Relaxed structures: ScCdInO4

In ScCdInO4, every Sc atom was replaced by Al or Ga. Each began in the structure of ScCdInO4, and the atoms and the lattice relaxed within its symmetry.

AlCdInO4 (R3m), relaxed in r2SCAN (our DFT code):
{"group": "R3m", "cell": {"a": 3.317, "c": 26.943}, "sites": [["Al", "3a", 0, 0, 0.7841], ["Cd", "3a", 0, 0, 0.2219], ["In", "3a", 0, 0, 0.0097], ["O", "3a", 0, 0, 0.1157], ["O", "3a", 0, 0, 0.3021], ["O", "3a", 0, 0, 0.7142], ["O", "3a", 0, 0, 0.8523]]}

GaCdInO4 (R3m), held on the lattice of ScCdInO4, relaxed in r2SCAN (our DFT code):
{"group": "R3m", "cell": {"a": 3.457, "c": 27.825}, "sites": [["Cd", "3a", 0, 0, 0.2214], ["Ga", "3a", 0, 0, 0.7842], ["In", "3a", 0, 0, 0.0088], ["O", "3a", 0, 0, 0.116], ["O", "3a", 0, 0, 0.3026], ["O", "3a", 0, 0, 0.7121], ["O", "3a", 0, 0, 0.8549]]}

GaCdInO4 (R3m), held on the lattice of ScCdInO4, relaxed in PBEsol (VASP):
{"group": "R3m", "cell": {"a": 3.455, "c": 27.855}, "sites": [["Cd", "3a", 0, 0, 0.2218], ["Ga", "3a", 0, 0, 0.7843], ["In", "3a", 0, 0, 0.0087], ["O", "3a", 0, 0, 0.1159], ["O", "3a", 0, 0, 0.3024], ["O", "3a", 0, 0, 0.7119], ["O", "3a", 0, 0, 0.8551]]}

GaCdInO4 (R3m), held on the lattice of ScCdInO4, relaxed in PBE (our DFT code):
{"group": "R3m", "cell": {"a": 3.489, "c": 28.19}, "sites": [["Cd", "3a", 0, 0, 0.7785], ["Ga", "3a", 0, 0, 0.2157], ["In", "3a", 0, 0, 0.9915], ["O", "3a", 0, 0, 0.1448], ["O", "3a", 0, 0, 0.288], ["O", "3a", 0, 0, 0.6977], ["O", "3a", 0, 0, 0.8838]]}
